AlGa3Se4 (C2)

This crystal was derived from GaO (Immm) by replacing 25% of the Ga by Al in an ordered pattern, then replacing O by Se.

The DFT code relaxed the cell in r2SCAN, with the DFT code's soft PAW datasets, plane waves to 500 eV, Gaussian smearing of 0.02 eV. A copy was also relaxed with the hybrid HSE06, PBEsol and the machine-learned potential SevenNet-0.

Computing times, on virtual CPUs of a shared AMD EPYC server
Method | k-points | One run
r2SCAN | 5×5×5 | 95 s on 1 CPU
PBEsol | 5×5×5 | 59 s on 1 CPU
r2SCAN+D4 | 5×5×5 | 43 s on 1 CPU
DD-r2SCANH | 3×3×3 | 85 s on 1 CPU
HSE06 | 3×3×3 | 70 s on 1 CPU
SevenNet-0 | n/a | under 1 s on 1 CPU
One run is the wall time to compute the 8-atom cell from scratch, at fixed geometry with those k-points, plus any analysis of its bands, orbitals and charges, which differs between methods. One run of DD-r2SCANH leaves out the run for its permittivity. Semilocal runs correct the energies, forces and stresses of HSE06 for a coarse k-mesh, and a single run's time leaves them out.

The cell's proportions changed by 31% as it relaxed. A machine-learned potential finds that this structure, once disturbed, distorts and gains at least 91 meV per atom. The HSE06 k-mesh is coarse, which can put its gap about 0.05 eV off.

The crystal is monoclinic (C2). Its primitive cell in POSCAR format:
AlGa3Se4
1.0
-1.9178 -2.8104 -4.471
1.9178 2.8104 -4.471
3.8389 -5.624 0
Se Al Ga
4 1 3
Direct
0.9362 0.4487 0.7614
0.4487 0.9362 0.2386
0.5576 0.0633 0.7374
0.0633 0.5576 0.2626
0.3475 0.3475 0.5
0.8699 0.8699 0
0.1465 0.1465 0
0.6304 0.6304 0.5

At 0 K, r2SCAN finds it unstable, with imaginary vibration at the zone centre (down to 102i cm⁻¹).

Property | Method and value
Band gap (eV) | r2SCAN gives 1.40, HSE06 gives 1.79, PBEsol gives 0.93
Formation energy (eV/atom) | r2SCAN gives −0.592, HSE06 gives −0.604, PBEsol gives −0.491, SevenNet-0 gives −0.514
Volume per atom (Å³) | r2SCAN gives 24.12, HSE06 gives 24.20, PBEsol gives 23.45, SevenNet-0 gives 24.64
Harmonic-mean electron mass (m_e) | r2SCAN gives 0.251, HSE06 gives 0.244, PBEsol gives 0.205
Harmonic-mean hole mass (m_e) | HSE06 gives 0.39
Long-wavelength refractive index | r2SCAN gives 2.99, PBEsol gives 3.33

In r2SCAN the gap is indirect; the valence edge is mainly Se p; the conduction edge is mainly Ga s and Se p.